Magnetic moments of TmNiGe (Pnma)

The starting structure is Materials Project mp-21157.

Method
VASP relaxed the atoms and the lattice in PBE, with PBE PAW potentials (Ni_pv, Ge_d, Tm_3), a 520 eV cutoff, Gaussian smearing of 0.1 eV and 4×6×4 k-points along the computed cell's own vectors. The spins are collinear and spin–orbit coupling is left out, so no moment has an orbital part. An atom's moment is the part within a sphere round it, so the atoms' moments needn't add up to the cell's.

Computing times, on virtual CPUs of a shared server
Method | k-points | Work | Runs | Total CPU time
PBE (VASP) | 4×6×4 | 1 cell of 12 atoms, relaxed | 5 | 5.5 h
A total includes any relaxation, mostly from another method's geometry, and further runs for band edges, spin states, other properties or references, whose cells and meshes can differ.

The 4f electrons of Tm are frozen in the core, as in Tm³⁺, so no computed moment includes theirs. By Hund's rules the free ion has 7 μB, from spin and orbit together, and a crystal's field can lower that. The PBE formation energy is against the pure elements, each relaxed by the same method, and has no fitted corrections. In a test on known compounds, such values lay typically 0.05 eV per atom from measured enthalpies, and over 0.18 in one case of ten. It doesn't show whether the crystal is stable against other compounds.

Structure
The crystal is orthorhombic, Pnma (No. 62), with a = 6.811 Å, b = 4.199 Å, c = 7.219 Å. These and the sites are of the conventional cell, and the computed one has 12 atoms.

Element | Site | Position | Spin moment in PBE, without the 4f electrons of Tm (μB)
Ni | 4c | 0.3062, 1/4, 0.0816 | 0.00
Ge | 4c | 0.1972, 1/4, 0.4108 | 0.00
Tm | 4c | 0.0079, 1/4, 0.7938 | 0.00

Results
Property | Method and value
Net spin moment of the 12-atom cell, without the 4f electrons of Tm | PBE gives 0.00 μB
Formation energy | PBE gives −0.813 eV/atom
Volume | PBE gives 17.20 Å³ per atom

In PBE the state given has no atom with a moment of 0.1 μB or more, and no gap or one of under 0.1 eV. Its spins started with sizes of 1.5 μB on Ni. The crystal was first relaxed from a start with parallel spins, and two other patterns of signs were then tried at that geometry. Both ended with much the same moments as the first. An order that wasn't tried may lie lower. The relaxation kept the symmetry of the atoms and their starting spins. Any distortions of under 0.02 Å were then averaged out.